Relaxed structures: NbPd3

In NbPd3, every Nb atom was replaced by In or Tl. Each began in the structure of NbPd3, and the atoms and the lattice relaxed within its symmetry.

InPd3 (I4/mmm), relaxed in PBE (GPAW):
{"group": "I4/mmm", "cell": {"a": 4.162, "c": 7.591}, "sites": [["In", "2a", 0, 0, 0], ["Pd", "2b", 0, 0, 0.5], ["Pd", "4d", 0, 0.5, 0.25]]}

TlPd3 (I4/mmm), relaxed in PBEsol (VASP):
{"group": "I4/mmm", "cell": {"a": 4.139, "c": 7.523}, "sites": [["Pd", "2b", 0, 0, 0.5], ["Pd", "4d", 0, 0.5, 0.25], ["Tl", "2a", 0, 0, 0]]}

TlPd3 (I4/mmm), relaxed in PBE (GPAW):
{"group": "I4/mmm", "cell": {"a": 4.216, "c": 7.64}, "sites": [["Pd", "2b", 0, 0, 0.5], ["Pd", "4d", 0, 0.5, 0.25], ["Tl", "2a", 0, 0, 0]]}

TlPd3 (I4/mmm), held on the lattice of NbPd3, relaxed in PBEsol (VASP):
{"group": "I4/mmm", "cell": {"a": 3.876, "c": 7.961}, "sites": [["Pd", "2b", 0, 0, 0.5], ["Pd", "4d", 0, 0.5, 0.25], ["Tl", "2a", 0, 0, 0]]}

TlPd3 (I4/mmm), held on the lattice of NbPd3, relaxed in PBE (GPAW):
{"group": "I4/mmm", "cell": {"a": 3.929, "c": 8.072}, "sites": [["Pd", "2b", 0, 0, 0.5], ["Pd", "4d", 0, 0.5, 0.25], ["Tl", "2a", 0, 0, 0]]}
